Tetragonal LaNiRhSn2 from first principles

The starting structure is a calculated one from the Open Quantum Materials Database.

Our DFT code relaxed the cell in r2SCAN, with our DFT code's soft PAW datasets, plane waves to 500 eV, Gaussian smearing of 0.1 eV. That geometry also served for the hybrid HSE06 (our DFT code). A copy was also relaxed with PBEsol (our DFT code) and the machine-learned potential PET-OMat-S.

Computing times, on virtual CPUs of a shared AMD EPYC server
Method | k-points | One run
r2SCAN (our DFT code) | 7×7×3 | 72 s on 1 CPU
r2SCAN (GPAW) | 7×7×3 | not given
PBEsol (our DFT code) | 7×7×3 | 32 s on 1 CPU
OFR2 (VASP) | 7×7×3 | not given
r2SCAN+rVV10 (our DFT code) | 7×7×3 | 43 s on 1 CPU
r2SCAN-L (VASP) | 7×7×3 | not given
HSE06 (our DFT code) | 7×7×3 | 2.4 min on 6 CPUs
PET-OMat-S | n/a | under 1 s on 1 CPU
One run is the wall time to compute the 10-atom cell from scratch, at fixed geometry with those k-points, plus any analysis of its bands, orbitals and charges, which differs between methods.

The properties listed below are for a state with no moment on Ni. HSE06 tends to make a metal's bands too wide and its moments too large, so a GGA is often nearer to measurement. The density of states is a broadened average over interpolated bands, and can be 20% or more from the value at the Fermi level itself.

The crystal is tetragonal (P4/nmm). Its primitive cell in POSCAR format:
LaNiRhSn2
1.0
4.4511 0 0
0 4.4511 0
0 0 10.5342
Ni Rh Sn La
2 2 4 2
Direct
0.5 0 0.6256
0 0.5 0.3744
0 0 0
0.5 0.5 0
0 0 0.5
0.5 0.5 0.5
0.5 0 0.8654
0 0.5 0.1346
0.5 0 0.2501
0 0.5 0.7499

Formation energy (eV/atom): r2SCAN gives −0.715, PBEsol gives −0.704, PET-OMat-S gives −0.680
Volume per atom (Å³): r2SCAN gives 20.87, PBEsol gives 20.35, PET-OMat-S gives 21.21
Bulk modulus (GPa): PBEsol gives 114, PET-OMat-S gives 98
Density of states at E_F (states/eV per atom): r2SCAN gives 0.48, HSE06 gives 0.37, PBEsol gives 0.53
Shear modulus (GPa): PBEsol gives 46, PET-OMat-S gives 36
Debye temperature from elasticity (K): PBEsol gives 281, PET-OMat-S gives 248
Highest phonon at Γ (cm⁻¹): PBEsol gives 241, PET-OMat-S gives 224

It has no band gap in r2SCAN. It has none in HSE06 either.

At 0 K, PBEsol finds no imaginary vibration at the zone centre.